Tetragonal BeCaO2 from first principles

BeCaO2 was built from BeZnO2 (I-42d) by replacing Zn by Ca.

VASP relaxed the cell in PBEsol, with PBE PAW potentials (Be, O, Ca_sv), a 520 eV cutoff, Gaussian smearing of 0.1 eV. A copy was also relaxed with the machine-learned potential MACE-MPA-0.

Computing times, on virtual CPUs of a shared server
Method | k-points | One run
PBEsol (VASP) | 12×12×12 | 3.9 min on 1 CPU
MACE-MPA-0 | n/a | under 1 s on 1 CPU
One run is the wall time to compute the 8-atom cell from scratch, at fixed geometry with those k-points, plus any analysis of its bands, orbitals and charges, which differs between methods.

The cell's proportions changed by 47% as it relaxed.

Band gap (eV): PBEsol gives 4.85
Formation energy (eV/atom): PBEsol gives −2.783, MACE-MPA-0 gives −2.806
Volume per atom (Å³): PBEsol gives 10.06, MACE-MPA-0 gives 10.45
Harmonic-mean hole mass (m_e): PBEsol gives 1.26

In PBEsol the gap is nearly direct; the valence edge is mainly O p; the conduction edge is mainly Ca d.

At 0 K, MACE-MPA-0 finds it unstable against strain.

data_BeCaO2
_symmetry_space_group_name_H-M 'I-42d'
_symmetry_Int_Tables_number 122
_cell_length_a 5.02
_cell_length_b 5.02
_cell_length_c 6.387
_cell_angle_alpha 90
_cell_angle_beta 90
_cell_angle_gamma 90
loop_
_atom_site_label
_atom_site_fract_x
_atom_site_fract_y
_atom_site_fract_z
Be1 0 0 0
O1 0.1512 0.25 0.125
Ca1 0 0 0.5

Ca has 4 O at 2.30 Å; Be has 4 O at 1.67 Å.